Relaxed structures: PtSn

In PtSn, every Sn atom was replaced by Ga, In or Ba. Each began in the structure of PtSn, and the atoms and the lattice relaxed within its symmetry.

PtSn (P63/mmc), relaxed in TPSS (VASP):
{"group": "P6_3/mmc", "cell": {"a": 4.141, "c": 5.484}, "sites": [["Pt", "2a", 0, 0, 0], ["Sn", "2c", "1/3", "2/3", 0.25]]}

PtGa (P63/mmc), unstable to distortion according to a learned potential, relaxed in r2SCAN (our DFT code):
{"group": "P6_3/mmc", "cell": {"a": 3.768, "c": 5.486}, "sites": [["Ga", "2c", "1/3", "2/3", 0.25], ["Pt", "2a", 0, 0, 0]]}

PtGa (P63/mmc), unstable to distortion according to a learned potential, relaxed in PBEsol (our DFT code):
{"group": "P6_3/mmc", "cell": {"a": 3.754, "c": 5.462}, "sites": [["Ga", "2c", "1/3", "2/3", 0.25], ["Pt", "2a", 0, 0, 0]]}

PtGa (P63/mmc), unstable to distortion according to a learned potential, relaxed in LDA (Quantum ESPRESSO):
{"group": "P6_3/mmc", "cell": {"a": 3.717, "c": 5.42}, "sites": [["Ga", "2c", "1/3", "2/3", 0.25], ["Pt", "2a", 0, 0, 0]]}

PtGa (P63/mmc), unstable to distortion according to a learned potential, relaxed in TPSS (VASP):
{"group": "P6_3/mmc", "cell": {"a": 3.77, "c": 5.516}, "sites": [["Ga", "2c", "1/3", "2/3", 0.25], ["Pt", "2a", 0, 0, 0]]}

PtGa (P63/mmc), unstable to distortion according to a learned potential, relaxed in OFR2 (VASP):
{"group": "P6_3/mmc", "cell": {"a": 3.751, "c": 5.46}, "sites": [["Ga", "2c", "1/3", "2/3", 0.25], ["Pt", "2a", 0, 0, 0]]}

PtIn (P63/mmc), relaxed in r2SCAN (our DFT code):
{"group": "P6_3/mmc", "cell": {"a": 4.108, "c": 5.57}, "sites": [["In", "2c", "1/3", "2/3", 0.25], ["Pt", "2a", 0, 0, 0]]}

PtIn (P63/mmc), relaxed in PBEsol (our DFT code):
{"group": "P6_3/mmc", "cell": {"a": 4.091, "c": 5.527}, "sites": [["In", "2c", "1/3", "2/3", 0.25], ["Pt", "2a", 0, 0, 0]]}

PtIn (P63/mmc), relaxed in LDA (Quantum ESPRESSO):
{"group": "P6_3/mmc", "cell": {"a": 4.03, "c": 5.484}, "sites": [["In", "2c", "1/3", "2/3", 0.25], ["Pt", "2a", 0, 0, 0]]}

PtIn (P63/mmc), relaxed in TPSS (VASP):
{"group": "P6_3/mmc", "cell": {"a": 4.118, "c": 5.581}, "sites": [["In", "2c", "1/3", "2/3", 0.25], ["Pt", "2a", 0, 0, 0]]}

PtIn (P63/mmc), relaxed in OFR2 (VASP):
{"group": "P6_3/mmc", "cell": {"a": 4.092, "c": 5.538}, "sites": [["In", "2c", "1/3", "2/3", 0.25], ["Pt", "2a", 0, 0, 0]]}

PtBa (P63/mmc), relaxed in r2SCAN (our DFT code):
{"group": "P6_3/mmc", "cell": {"a": 5.041, "c": 5.522}, "sites": [["Ba", "2c", "1/3", "2/3", 0.25], ["Pt", "2a", 0, 0, 0]]}

PtBa (P63/mmc), relaxed in PBEsol (our DFT code):
{"group": "P6_3/mmc", "cell": {"a": 4.965, "c": 5.453}, "sites": [["Ba", "2c", "1/3", "2/3", 0.25], ["Pt", "2a", 0, 0, 0]]}

PtBa (P63/mmc), relaxed in LDA (Quantum ESPRESSO):
{"group": "P6_3/mmc", "cell": {"a": 4.93, "c": 5.406}, "sites": [["Ba", "2c", "1/3", "2/3", 0.25], ["Pt", "2a", 0, 0, 0]]}

PtBa (P63/mmc), relaxed in TPSS (VASP):
{"group": "P6_3/mmc", "cell": {"a": 5.042, "c": 5.511}, "sites": [["Ba", "2c", "1/3", "2/3", 0.25], ["Pt", "2a", 0, 0, 0]]}

PtBa (P63/mmc), relaxed in OFR2 (VASP):
{"group": "P6_3/mmc", "cell": {"a": 4.981, "c": 5.473}, "sites": [["Ba", "2c", "1/3", "2/3", 0.25], ["Pt", "2a", 0, 0, 0]]}

PtGa (P63/mmc), held on the lattice of PtSn, relaxed in r2SCAN (our DFT code):
{"group": "P6_3/mmc", "cell": {"a": 4.137, "c": 5.478}, "sites": [["Ga", "2c", "1/3", "2/3", 0.25], ["Pt", "2a", 0, 0, 0]]}

PtGa (P63/mmc), held on the lattice of PtSn, relaxed in PBEsol (our DFT code):
{"group": "P6_3/mmc", "cell": {"a": 4.124, "c": 5.442}, "sites": [["Ga", "2c", "1/3", "2/3", 0.25], ["Pt", "2a", 0, 0, 0]]}

PtGa (P63/mmc), held on the lattice of PtSn, relaxed in LDA (Quantum ESPRESSO):
{"group": "P6_3/mmc", "cell": {"a": 4.088, "c": 5.403}, "sites": [["Ga", "2c", "1/3", "2/3", 0.25], ["Pt", "2a", 0, 0, 0]]}

PtGa (P63/mmc), held on the lattice of PtSn, relaxed in TPSS (VASP):
{"group": "P6_3/mmc", "cell": {"a": 4.141, "c": 5.484}, "sites": [["Ga", "2c", "1/3", "2/3", 0.25], ["Pt", "2a", 0, 0, 0]]}

PtGa (P63/mmc), held on the lattice of PtSn, relaxed in OFR2 (VASP):
{"group": "P6_3/mmc", "cell": {"a": 4.121, "c": 5.454}, "sites": [["Ga", "2c", "1/3", "2/3", 0.25], ["Pt", "2a", 0, 0, 0]]}
